Crystal record: PtAgCuAl (P42/mmc)

The starting structure is that of Pt2CuAl (P4/mmm), with 1/2 of the Pt replaced by Ag in one ordered arrangement.

Method
We optimised the atoms and lattice with plane-wave PBEsol, keeping the symmetry. For comparison we relaxed it with the hybrid HSE06, the machine-learned potential SevenNet-0 and the hybrid HISS.

Computing times, on virtual CPUs of a shared Intel Xeon server
Method | k-points | One run
PBEsol | 9×9×5 | 58 s on 1 CPU
r2SCAN | 9×9×5 | 99 s on 1 CPU
HISS | 7×7×4 | 76 s on 4 CPUs
HSE06 | 7×7×4 | 76 s on 4 CPUs
SevenNet-0 | n/a | under 1 s on 1 CPU
One run is the wall time to compute the 8-atom cell from scratch, at fixed geometry with those k-points, plus any analysis of its bands, orbitals and charges, which differs between methods.

HSE06 tends to make a metal's bands too wide and its moments too large, so a GGA is often nearer to measurement. HISS tends to make a metal's bands too wide and its moments too large, so a GGA is often nearer to measurement. HISS is a doubly range-separated hybrid on PBE, with exact exchange only at middle range. The density of states is a broadened average over interpolated bands, and can be 20% or more from the value at the Fermi level itself.

Structure
data_PtAgCuAl
_symmetry_space_group_name_H-M 'P42/mmc'
_symmetry_Int_Tables_number 131
_cell_length_a 3.981
_cell_length_b 3.981
_cell_length_c 7.154
_cell_angle_alpha 90
_cell_angle_beta 90
_cell_angle_gamma 90
loop_
_atom_site_label
_atom_site_fract_x
_atom_site_fract_y
_atom_site_fract_z
Al1 0 0 0.25
Cu1 0.5 0.5 0.25
Ag1 0.5 0 0
Pt1 0 0.5 0

Properties
Formation energy (eV/atom): PBEsol gives −0.374, HSE06 gives −0.423, SevenNet-0 gives −0.393
Volume per atom (Å³): PBEsol gives 14.18, HSE06 gives 14.55, SevenNet-0 gives 14.57, HISS gives 14.48
Bulk modulus (GPa): PBEsol gives 171, SevenNet-0 gives 150
Density of states at E_F (states/eV per atom): PBEsol gives 0.40, HSE06 gives 0.33, HISS gives 0.31
Shear modulus (GPa): PBEsol gives 45, SevenNet-0 gives 32
Debye temperature from elasticity (K): PBEsol gives 275, SevenNet-0 gives 233
Highest phonon at Γ (cm⁻¹): PBEsol gives 309, HSE06 gives 299, SevenNet-0 gives 296

It has no band gap in PBEsol. It has none in HISS or HSE06 either.

Stability
At 0 K, PBEsol finds an imaginary vibration in a supercell of 144 atoms, which may only come from too few k-points, though HSE06 finds no imaginary vibration at the zone centre.